Relaxed structures: LaIrH6

Biaxial strain was applied to LaIrH6 in the (11-20) plane. Positive strain is tensile. Indices refer to the conventional cell of the ordered crystal (R-3m). The atoms and the rest of the lattice relaxed, so that the only stress is the imposed one.

LaIrH6 (R-3m), relaxed in vdW-DF3-opt1 (Quantum ESPRESSO):
{"group": "R-3m", "cell": {"a": 4.63, "c": 11.76}, "sites": [["H", "18h", 0.0173, 0.5087, 0.9096], ["Ir", "3b", 0, 0, 0.5], ["La", "3a", 0, 0, 0]]}

LaIrH6 (R-3m), relaxed in r2SCAN+D3(BJ) (our DFT code):
{"group": "R-3m", "cell": {"a": 4.646, "c": 11.824}, "sites": [["H", "18h", 0.0115, 0.5058, 0.9091], ["Ir", "3b", 0, 0, 0.5], ["La", "3a", 0, 0, 0]]}

LaIrH6 (R-3m), relaxed in vdW-DF-cx (SIESTA):
{"group": "R-3m", "cell": {"a": 4.63, "c": 11.743}, "sites": [["H", "18h", 0.0188, 0.5094, 0.9092], ["Ir", "3b", 0, 0, 0.5], ["La", "3a", 0, 0, 0]]}

LaIrH6 (R-3m), -2.4% biaxial strain in the (11-20) plane, relaxed in r2SCAN (our DFT code):
{"group": "C2/m", "cell": {"a": 7.901, "b": 4.74, "c": 4.687, "beta": 124.18}, "sites": [["H", "4i", 0.1004, 0.5, 0.2719], ["H", "8j", 0.1621, 0.2434, 0.7283], ["Ir", "2d", 0, 0.5, 0.5], ["La", "2a", 0, 0, 0]]}

LaIrH6 (R-3m), -2.4% biaxial strain in the (11-20) plane, relaxed in PBEsol (our DFT code):
{"group": "C2/m", "cell": {"a": 7.814, "b": 4.686, "c": 4.594, "beta": 124.54}, "sites": [["H", "4i", 0.1038, 0.5, 0.2689], ["H", "8j", 0.165, 0.2358, 0.7282], ["Ir", "2d", 0, 0.5, 0.5], ["La", "2a", 0, 0, 0]]}

LaIrH6 (R-3m), -2.4% biaxial strain in the (11-20) plane, relaxed in vdW-DF3-opt1 (Quantum ESPRESSO):
{"group": "C2/m", "cell": {"a": 7.829, "b": 4.696, "c": 4.631, "beta": 124.3}, "sites": [["H", "4i", 0.1033, 0.5, 0.2691], ["H", "8j", 0.1646, 0.2366, 0.7284], ["Ir", "2d", 0, 0.5, 0.5], ["La", "2a", 0, 0, 0]]}

LaIrH6 (R-3m), -2.4% biaxial strain in the (11-20) plane, relaxed in r2SCAN+D3(BJ) (our DFT code):
{"group": "C2/m", "cell": {"a": 7.856, "b": 4.712, "c": 4.653, "beta": 124.25}, "sites": [["H", "4i", 0.1013, 0.5, 0.2713], ["H", "8j", 0.1628, 0.2413, 0.728], ["Ir", "2d", 0, 0.5, 0.5], ["La", "2a", 0, 0, 0]]}

LaIrH6 (R-3m), -2.4% biaxial strain in the (11-20) plane, relaxed in vdW-DF-cx (SIESTA):
{"group": "C2/m", "cell": {"a": 7.828, "b": 4.694, "c": 4.626, "beta": 124.34}, "sites": [["H", "4i", 0.1042, 0.5, 0.2699], ["H", "8j", 0.1646, 0.2355, 0.7274], ["Ir", "2d", 0, 0.5, 0.5], ["La", "2a", 0, 0, 0]]}

LaIrH6 (R-3m), -1.2% biaxial strain in the (11-20) plane, relaxed in r2SCAN (our DFT code):
{"group": "C2/m", "cell": {"a": 7.998, "b": 4.705, "c": 4.745, "beta": 124.18}, "sites": [["H", "4i", 0.0977, 0.5, 0.2721], ["H", "8j", 0.1618, 0.2433, 0.7277], ["Ir", "2d", 0, 0.5, 0.5], ["La", "2a", 0, 0, 0]]}

LaIrH6 (R-3m), -1.2% biaxial strain in the (11-20) plane, relaxed in PBEsol (our DFT code):
{"group": "C2/m", "cell": {"a": 7.91, "b": 4.653, "c": 4.651, "beta": 124.54}, "sites": [["H", "4i", 0.1015, 0.5, 0.2698], ["H", "8j", 0.1646, 0.236, 0.7285], ["Ir", "2d", 0, 0.5, 0.5], ["La", "2a", 0, 0, 0]]}

LaIrH6 (R-3m), -1.2% biaxial strain in the (11-20) plane, relaxed in vdW-DF3-opt1 (Quantum ESPRESSO):
{"group": "C2/m", "cell": {"a": 7.925, "b": 4.662, "c": 4.688, "beta": 124.3}, "sites": [["H", "4i", 0.1012, 0.5, 0.2703], ["H", "8j", 0.1642, 0.2368, 0.7286], ["Ir", "2d", 0, 0.5, 0.5], ["La", "2a", 0, 0, 0]]}

LaIrH6 (R-3m), -1.2% biaxial strain in the (11-20) plane, relaxed in r2SCAN+D3(BJ) (our DFT code):
{"group": "C2/m", "cell": {"a": 7.952, "b": 4.678, "c": 4.71, "beta": 124.25}, "sites": [["H", "4i", 0.0988, 0.5, 0.2717], ["H", "8j", 0.1624, 0.2413, 0.7277], ["Ir", "2d", 0, 0.5, 0.5], ["La", "2a", 0, 0, 0]]}

LaIrH6 (R-3m), -1.2% biaxial strain in the (11-20) plane, relaxed in vdW-DF-cx (SIESTA):
{"group": "C2/m", "cell": {"a": 7.924, "b": 4.66, "c": 4.683, "beta": 124.34}, "sites": [["H", "4i", 0.1021, 0.5, 0.271], ["H", "8j", 0.1643, 0.2356, 0.7274], ["Ir", "2d", 0, 0.5, 0.5], ["La", "2a", 0, 0, 0]]}

LaIrH6 (R-3m), +1.2% biaxial strain in the (11-20) plane, relaxed in r2SCAN (our DFT code):
{"group": "C2/m", "cell": {"a": 8.192, "b": 4.644, "c": 4.86, "beta": 124.18}, "sites": [["H", "4i", 0.0934, 0.5, 0.2737], ["H", "8j", 0.1608, 0.2434, 0.727], ["Ir", "2d", 0, 0.5, 0.5], ["La", "2a", 0, 0, 0]]}

LaIrH6 (R-3m), +1.2% biaxial strain in the (11-20) plane, relaxed in PBEsol (our DFT code):
{"group": "C2/m", "cell": {"a": 8.102, "b": 4.594, "c": 4.764, "beta": 124.54}, "sites": [["H", "4i", 0.0979, 0.5, 0.2729], ["H", "8j", 0.1636, 0.2367, 0.7294], ["Ir", "2d", 0, 0.5, 0.5], ["La", "2a", 0, 0, 0]]}

LaIrH6 (R-3m), +1.2% biaxial strain in the (11-20) plane, relaxed in vdW-DF3-opt1 (Quantum ESPRESSO):
{"group": "C2/m", "cell": {"a": 8.117, "b": 4.601, "c": 4.802, "beta": 124.3}, "sites": [["H", "4i", 0.0972, 0.5, 0.2726], ["H", "8j", 0.1635, 0.2375, 0.7291], ["Ir", "2d", 0, 0.5, 0.5], ["La", "2a", 0, 0, 0]]}

LaIrH6 (R-3m), +1.2% biaxial strain in the (11-20) plane, relaxed in r2SCAN+D3(BJ) (our DFT code):
{"group": "C2/m", "cell": {"a": 8.145, "b": 4.618, "c": 4.825, "beta": 124.25}, "sites": [["H", "4i", 0.0947, 0.5, 0.2738], ["H", "8j", 0.1615, 0.2416, 0.7273], ["Ir", "2d", 0, 0.5, 0.5], ["La", "2a", 0, 0, 0]]}

LaIrH6 (R-3m), +1.2% biaxial strain in the (11-20) plane, relaxed in vdW-DF-cx (SIESTA):
{"group": "C2/m", "cell": {"a": 8.116, "b": 4.6, "c": 4.797, "beta": 124.34}, "sites": [["H", "4i", 0.0986, 0.5, 0.2741], ["H", "8j", 0.1635, 0.2362, 0.7277], ["Ir", "2d", 0, 0.5, 0.5], ["La", "2a", 0, 0, 0]]}

LaIrH6 (R-3m), +2.4% biaxial strain in the (11-20) plane, relaxed in r2SCAN (our DFT code):
{"group": "C2/m", "cell": {"a": 8.289, "b": 4.618, "c": 4.918, "beta": 124.18}, "sites": [["H", "4i", 0.0917, 0.5, 0.2751], ["H", "8j", 0.1602, 0.2436, 0.7267], ["Ir", "2d", 0, 0.5, 0.5], ["La", "2a", 0, 0, 0]]}

LaIrH6 (R-3m), +2.4% biaxial strain in the (11-20) plane, relaxed in PBEsol (our DFT code):
{"group": "C2/m", "cell": {"a": 8.198, "b": 4.567, "c": 4.82, "beta": 124.54}, "sites": [["H", "4i", 0.0965, 0.5, 0.275], ["H", "8j", 0.163, 0.2372, 0.7298], ["Ir", "2d", 0, 0.5, 0.5], ["La", "2a", 0, 0, 0]]}

LaIrH6 (R-3m), +2.4% biaxial strain in the (11-20) plane, relaxed in vdW-DF3-opt1 (Quantum ESPRESSO):
{"group": "C2/m", "cell": {"a": 8.214, "b": 4.575, "c": 4.859, "beta": 124.3}, "sites": [["H", "4i", 0.096, 0.5, 0.2748], ["H", "8j", 0.1629, 0.2379, 0.7296], ["Ir", "2d", 0, 0.5, 0.5], ["La", "2a", 0, 0, 0]]}

LaIrH6 (R-3m), +2.4% biaxial strain in the (11-20) plane, relaxed in r2SCAN+D3(BJ) (our DFT code):
{"group": "C2/m", "cell": {"a": 8.242, "b": 4.592, "c": 4.882, "beta": 124.25}, "sites": [["H", "4i", 0.0932, 0.5, 0.2754], ["H", "8j", 0.1609, 0.2418, 0.7273], ["Ir", "2d", 0, 0.5, 0.5], ["La", "2a", 0, 0, 0]]}

LaIrH6 (R-3m), +2.4% biaxial strain in the (11-20) plane, relaxed in vdW-DF-cx (SIESTA):
{"group": "C2/m", "cell": {"a": 8.213, "b": 4.574, "c": 4.854, "beta": 124.34}, "sites": [["H", "4i", 0.0973, 0.5, 0.2763], ["H", "8j", 0.1628, 0.2366, 0.728], ["Ir", "2d", 0, 0.5, 0.5], ["La", "2a", 0, 0, 0]]}

LaIrH6 (R-3m), +2.4% biaxial strain in the (11-20) plane, other dimensions held, relaxed in r2SCAN (our DFT code):
{"group": "C2/m", "cell": {"a": 8.289, "b": 4.674, "c": 4.918, "beta": 124.18}, "sites": [["H", "4i", 0.0908, 0.5, 0.2736], ["H", "8j", 0.1598, 0.2458, 0.7264], ["Ir", "2d", 0, 0.5, 0.5], ["La", "2a", 0, 0, 0]]}

LaIrH6 (R-3m), +2.4% biaxial strain in the (11-20) plane, other dimensions held, relaxed in PBEsol (our DFT code):
{"group": "C2/m", "cell": {"a": 8.198, "b": 4.622, "c": 4.82, "beta": 124.54}, "sites": [["H", "4i", 0.0951, 0.5, 0.2726], ["H", "8j", 0.1626, 0.2395, 0.7293], ["Ir", "2d", 0, 0.5, 0.5], ["La", "2a", 0, 0, 0]]}

LaIrH6 (R-3m), +2.4% biaxial strain in the (11-20) plane, other dimensions held, relaxed in vdW-DF3-opt1 (Quantum ESPRESSO):
{"group": "C2/m", "cell": {"a": 8.214, "b": 4.631, "c": 4.859, "beta": 124.3}, "sites": [["H", "4i", 0.0947, 0.5, 0.2727], ["H", "8j", 0.1624, 0.2401, 0.7291], ["Ir", "2d", 0, 0.5, 0.5], ["La", "2a", 0, 0, 0]]}

LaIrH6 (R-3m), +2.4% biaxial strain in the (11-20) plane, other dimensions held, relaxed in r2SCAN+D3(BJ) (our DFT code):
{"group": "C2/m", "cell": {"a": 8.242, "b": 4.647, "c": 4.882, "beta": 124.25}, "sites": [["H", "4i", 0.0923, 0.5, 0.2738], ["H", "8j", 0.1605, 0.244, 0.7269], ["Ir", "2d", 0, 0.5, 0.5], ["La", "2a", 0, 0, 0]]}

LaIrH6 (R-3m), +2.4% biaxial strain in the (11-20) plane, other dimensions held, relaxed in vdW-DF-cx (SIESTA):
{"group": "C2/m", "cell": {"a": 8.213, "b": 4.63, "c": 4.854, "beta": 124.34}, "sites": [["H", "4i", 0.0961, 0.5, 0.2743], ["H", "8j", 0.1623, 0.2388, 0.7276], ["Ir", "2d", 0, 0.5, 0.5], ["La", "2a", 0, 0, 0]]}
